Crystal record: Hf9W4Fe (P63/mmc)

The starting structure is Materials Project mp-1194431.

Method
VASP relaxed the atoms and the lattice in PBE, with PBE PAW potentials (Fe_pv, Hf_pv, W_sv), a 520 eV cutoff, Gaussian smearing of 0.1 eV and 4×4×3 k-points along the computed cell's own vectors. The spins are collinear and spin–orbit coupling is left out, so no moment has an orbital part. An atom's moment is the part within a sphere round it, so the atoms' moments needn't add up to the cell's.

Computing times, on virtual CPUs of a shared Intel Xeon server
Method | k-points | Work | Runs | Total CPU time
PBE (VASP) | 4×4×3 | 1 cell of 28 atoms, relaxed | 3 | 3.9 h
A total includes any relaxation, mostly from another method's geometry, and further runs for band edges, spin states, other properties or references, whose cells and meshes can differ.

The PBE formation energy is against the pure elements, each relaxed by the same method, and has no fitted corrections. In a test on known compounds, such values lay typically 0.05 eV per atom from measured enthalpies, and over 0.18 in one case of ten. It doesn't show whether the crystal is stable against other compounds.

Results
Property | Method and value
Net spin moment of the 28-atom cell | PBE gives 0.01 μB
Formation energy | PBE gives −0.106 eV/atom
Volume | PBE gives 19.77 Å³ per atom

In PBE the state given has no atom with a moment of 0.1 μB or more, and no gap or one of under 0.1 eV. Its spins started with sizes of 3 μB on Fe. The crystal was first relaxed from a start with parallel spins, and one other pattern of signs was then tried at that geometry. That ended with much the same moments as the first. An order that wasn't tried may lie lower. The relaxation kept the symmetry of the atoms and their starting spins. Any distortions of under 0.02 Å were then averaged out.

Structure
The crystal is hexagonal, P63/mmc (No. 194), with a = 8.691 Å, c = 8.462 Å. These and the sites are of the conventional cell, and the computed one has 28 atoms.

Element | Site | Position | Spin moment in PBE (μB)
Fe | 2c | 1/3, 2/3, 1/4 | 0.00
Hf | 12k | 0.2016, 0.4032, 0.0599 | 0.00
Hf | 6h | 0.5414, 0.0828, 1/4 | 0.00
W | 6h | 0.2239, 0.1119, 1/4 | 0.00
W | 2a | 0, 0, 0 | 0.00